HfZr3B4 (Cm)

This crystal was derived from HfB (Cmcm) by replacing 75% of the Hf by Zr in an ordered pattern.

r2SCAN: meta-GGA DFT (our DFT code), gave the structure
PBEsol: plane-wave DFT (our DFT code), relaxed for itself
RPA@r2SCAN: random-phase approximation (VASP), at the r2SCAN geometry

Computing times, on virtual CPUs of a shared Intel Xeon server
Method | k-points | One run
r2SCAN (our DFT code) | 9×9×9 | 3.3 min on 1 CPU
PBEsol (our DFT code) | 9×9×9 | 2.5 min on 1 CPU
r2SCAN+SOC (our DFT code) | 9×9×9 | 3 min on 4 CPUs
RPA@r2SCAN (VASP) | n/a | not given
One run is the wall time to compute the 8-atom cell from scratch, at fixed geometry with those k-points, plus any analysis of its bands, orbitals and charges, which differs between methods. The RPA's time for a cell covers about twenty starts of its program, on the primitive cell and several k-meshes, which count as one run.

The RPA's numerical error is about 5 meV per atom in a crystal with a clear gap and 15 in one without, or at times three times that, so it doesn't resolve smaller differences. The density of states is a broadened average over interpolated bands, and can be 20% or more from the value at the Fermi level itself.

The crystal is monoclinic (Cm). Its primitive cell in extended XYZ format, in Å:
8
Lattice="3.5461 0.0001 3.2455 -3.5461 -0.0001 3.2455 1.7729 -4.6565 0" pbc="T T T"
B -1.773 -0.503 4.057
B 1.773 -0.503 4.057
B 3.54 -4.167 2.434
B 0.006 -4.165 2.434
Zr 1.773 -3.33 0.808
Zr 1.773 -3.33 4.06
Zr 0 -1.324 5.68
Hf 0 -1.304 2.434

At 0 K, r2SCAN finds no imaginary vibration at the zone centre. Its r2SCAN energy of mixing from HfB and ZrB in the Cmcm structure is +3 meV/atom. In RPA@r2SCAN (VASP), at the r2SCAN geometry, this crystal's energy of mixing from HfB and ZrB in the Cmcm structure is 1.0 meV/atom. Between two structures, the frozen 4f shell of Hf can add up to 5 meV per atom for each 1% by which their volumes differ.

Property | Method and value
Formation energy (eV/atom) | r2SCAN gives −0.742, PBEsol gives −0.739, RPA@r2SCAN gives −0.729
Volume per atom (Å³) | r2SCAN gives 13.40, PBEsol gives 13.05
Bulk modulus (GPa) | PBEsol gives 182
Density of states within 0.4 eV of E_F (states/eV per atom) | r2SCAN gives 0.58, PBEsol gives 0.63
Shear modulus (GPa) | PBEsol gives 136
Debye temperature from elasticity (K) | PBEsol gives 580

It has no band gap in r2SCAN, and the states at the Fermi level are mainly Zr d and Hf d.